Relaxed structures: Mg2Zn3O5

Biaxial strain was applied to Mg2Zn3O5 in the (10-10) plane. Positive strain is tensile. Indices refer to the conventional cell of the ordered crystal (R3m). On the cubic axes of the simpler crystal in which Mg and Zn aren't told apart, (10-10) is of the type {211}. The atoms and the rest of the lattice relaxed, so that the only stress is the imposed one.

Mg2Zn3O5 (R3m), -1% biaxial strain in the (10-10) plane, relaxed in PBEsol (VASP):
{"group": "Cm", "cell": {"a": 5.658, "b": 3.2, "c": 13.134, "beta": 99.01}, "sites": [["Mg", "2a", 0.0982, 0.5, 0.7977], ["Mg", "2a", 0.2986, 0.5, 0.398], ["O", "2a", 0.0519, 0, 0.151], ["O", "2a", 0.1509, 0.5, 0.9495], ["O", "2a", 0.2512, 0, 0.7518], ["O", "2a", 0.35, 0.5, 0.5496], ["O", "2a", 0.4516, 0, 0.352], ["Zn", "2a", 0.1985, 0, 0.6004], ["Zn", "2a", 0.3999, 0, 0.2004], ["Zn", "2a", 0.4991, 0.5, 0.9994]]}

Mg2Zn3O5 (R3m), -2% biaxial strain in the (10-10) plane, relaxed in PBEsol (VASP):
{"group": "Cm", "cell": {"a": 5.719, "b": 3.167, "c": 13.033, "beta": 99.93}, "sites": [["Mg", "2a", 0.2023, 0, 0.6025], ["Mg", "2a", 0.4028, 0, 0.2027], ["O", "2a", 0.0473, 0.5, 0.6474], ["O", "2a", 0.1487, 0, 0.4498], ["O", "2a", 0.2478, 0.5, 0.2476], ["O", "2a", 0.3482, 0, 0.05], ["O", "2a", 0.4471, 0.5, 0.8484], ["Zn", "2a", 0.0022, 0, 0.0012], ["Zn", "2a", 0.1013, 0.5, 0.8001], ["Zn", "2a", 0.3024, 0.5, 0.4001]]}

Mg2Zn3O5 (R3m), -3% biaxial strain in the (10-10) plane, relaxed in PBEsol (VASP):
{"group": "Cm", "cell": {"a": 5.78, "b": 3.135, "c": 12.931, "beta": 100.79}, "sites": [["Mg", "2a", 0.2033, 0, 0.603], ["Mg", "2a", 0.4038, 0, 0.2032], ["O", "2a", 0.0461, 0.5, 0.6468], ["O", "2a", 0.1474, 0, 0.4493], ["O", "2a", 0.2466, 0.5, 0.247], ["O", "2a", 0.3472, 0, 0.0494], ["O", "2a", 0.4459, 0.5, 0.8479], ["Zn", "2a", 0.0036, 0, 0.0019], ["Zn", "2a", 0.1026, 0.5, 0.8008], ["Zn", "2a", 0.3034, 0.5, 0.4007]]}

Mg2Zn3O5 (R3m), -3% biaxial strain in the (10-10) plane, other dimensions held, relaxed in PBEsol (VASP):
{"group": "Cm", "cell": {"a": 5.598, "b": 3.135, "c": 12.847, "beta": 98.35}, "sites": [["Mg", "2a", 0.2025, 0, 0.6022], ["Mg", "2a", 0.4039, 0, 0.2026], ["O", "2a", 0.0463, 0.5, 0.6473], ["O", "2a", 0.1478, 0, 0.4502], ["O", "2a", 0.2478, 0.5, 0.2476], ["O", "2a", 0.3484, 0, 0.0505], ["O", "2a", 0.4455, 0.5, 0.8488], ["Zn", "2a", 0.004, 0, 0.0012], ["Zn", "2a", 0.101, 0.5, 0.7998], ["Zn", "2a", 0.3028, 0.5, 0.3999]]}
